Relaxed structures: Ta2W

In Ta2W, one Ta atom in 16 (next to 8 Ta) was replaced by V or Hf. All runs used one cell of 24 atoms, in which the atoms and the lattice relaxed.

V substituting for Ta (next to 8 Ta) in Ta2W (P4/mmm), 1 in 16, relaxed in r2SCAN (VASP):
{"group": "I4/mmm", "cell": {"a": 6.473, "c": 19.599}, "sites": [["Ta", "2b", 0, 0, 0.5], ["Ta", "4c", 0, 0.5, 0], ["Ta", "8f", 0.25, 0.25, 0.25], ["Ta", "16m", 0.2474, 0.2474, 0.0864], ["V", "2a", 0, 0, 0], ["W", "4e", 0, 0, 0.1669], ["W", "4e", 0, 0, 0.3334], ["W", "8g", 0, 0.5, 0.1668]]}

V substituting for Ta (next to 8 Ta) in Ta2W (P4/mmm), 1 in 16, relaxed in PBE (VASP):
{"group": "I4/mmm", "cell": {"a": 6.5, "c": 19.653}, "sites": [["Ta", "2a", 0, 0, 0], ["Ta", "4c", 0, 0.5, 0], ["Ta", "8f", 0.25, 0.25, 0.25], ["Ta", "16m", 0.2475, 0.2475, 0.4139], ["V", "2b", 0, 0, 0.5], ["W", "4e", 0, 0, 0.1665], ["W", "4e", 0, 0, 0.3331], ["W", "8g", 0, 0.5, 0.1668]]}

Hf substituting for Ta (next to 8 Ta) in Ta2W (P4/mmm), 1 in 16, relaxed in r2SCAN (VASP):
{"group": "I4/mmm", "cell": {"a": 6.501, "c": 19.789}, "sites": [["Hf", "2a", 0, 0, 0], ["Ta", "2b", 0, 0, 0.5], ["Ta", "4c", 0, 0.5, 0], ["Ta", "8f", 0.25, 0.25, 0.25], ["Ta", "16m", 0.2481, 0.2481, 0.4107], ["W", "4e", 0, 0, 0.1669], ["W", "4e", 0, 0, 0.332], ["W", "8g", 0, 0.5, 0.1677]]}

Hf substituting for Ta (next to 8 Ta) in Ta2W (P4/mmm), 1 in 16, relaxed in PBE (VASP):
{"group": "I4/mmm", "cell": {"a": 6.524, "c": 19.867}, "sites": [["Hf", "2b", 0, 0, 0.5], ["Ta", "2a", 0, 0, 0], ["Ta", "4c", 0, 0.5, 0], ["Ta", "8f", 0.25, 0.25, 0.25], ["Ta", "16m", 0.248, 0.248, 0.0891], ["W", "4e", 0, 0, 0.1679], ["W", "4e", 0, 0, 0.333], ["W", "8g", 0, 0.5, 0.1677]]}
